Crystal record: Cd2TaN3 (Cmc21)

Cd2TaN3 was modelled from Zn2TaN3 (Cmc21) by replacing Zn by Cd.

How was it computed?
The geometry is from r2SCAN (VASP, 520 eV cutoff) under symmetry constraints. Single-point runs followed with the hybrid HSE06 (VASP). Values from PBEsol (VASP) and the machine-learned potential PET-OMAD-S follow a separate relaxation.

Computing times, on virtual CPUs of a shared Intel Xeon server
Method | k-points | One run
r2SCAN (VASP) | 5×5×5 | not given
r2SCAN (GPAW) | 5×5×5 | 15 min on 8 CPUs
PBEsol (VASP) | 5×5×5 | not given
SCAN (VASP) | 5×5×5 | not given
MVS (VASP) | 5×5×5 | not given
DD-PBE0 (VASP) | 3×3×3 | not given
HSE06 (VASP) | 3×3×3 | not given
HSE06+BSE (VASP) | 5×5×5 | not given
PET-OMAD-S | n/a | under 1 s on 1 CPU
One run is the wall time to compute the 12-atom cell from scratch, at fixed geometry with those k-points, plus any analysis of its bands, orbitals and charges, which differs between methods. One run of DD-PBE0 (VASP) leaves out the run for its permittivity. Semilocal runs correct the energies, forces and stresses of HSE06 (VASP) for a coarse k-mesh, and a single run's time leaves them out. The time of a method with +BSE in its name includes its semilocal bands and screening, but not the run whose gap it borrows.

The HSE06 k-mesh is coarse, which can put its gap about 0.05 eV off.

What does the calculation predict?
Property | r2SCAN | HSE06 | PBEsol | PET-OMAD-S
Band gap (eV) | 1.53 | 2.24 | 1.18 | n/a
Formation energy (eV/atom) | −0.456 | n/a | −0.328 | −0.345
Volume per atom (Å³) | 15.51 | n/a | 15.22 | 15.14
Bulk modulus (GPa) | n/a | n/a | n/a | 129
Harmonic-mean electron mass (m_e) | 0.548 | 0.527 | 0.553 | n/a
Harmonic-mean hole mass (m_e) | 1.43 | 1.32 | 1.34 | n/a

In r2SCAN the gap is indirect; the valence edge is mainly N p; the conduction edge is mainly N s and Cd s. Excitons were added by the Bethe-Salpeter equation (HSE06+BSE, in VASP), on r2SCAN bands moved rigidly to the gap of HSE06. The equation's k-mesh and limited bands can put its refractive index 5% off, or 10% near the absorption edge. HSE06's gap is often 1 to 3 eV too narrow in a wide-gap crystal, and about 1 eV in a thin film, which puts the excitons too low by as much, and an index up to 15% too high. In HSE06+BSE, the mean refractive index at 589 nm is 2.77.

What is known of its stability?
At 0 K, PET-OMAD-S finds no imaginary vibration at the zone centre.

Where are the atoms?
The crystal is orthorhombic, Cmc21 (No. 36), with a = 10.548 Å, b = 6.172 Å, c = 5.718 Å. Its sites are N 4a (0, 0.630, 0.163), 8b (0.1478, 0.185, 0.108); Cd 8b (0.3329, 0.337, 0.004); Ta 4a (0, 0.340, 0.010). Ta has 4 N at 1.91 to 1.99 Å; Cd has 4 N at 2.24 to 2.36 Å.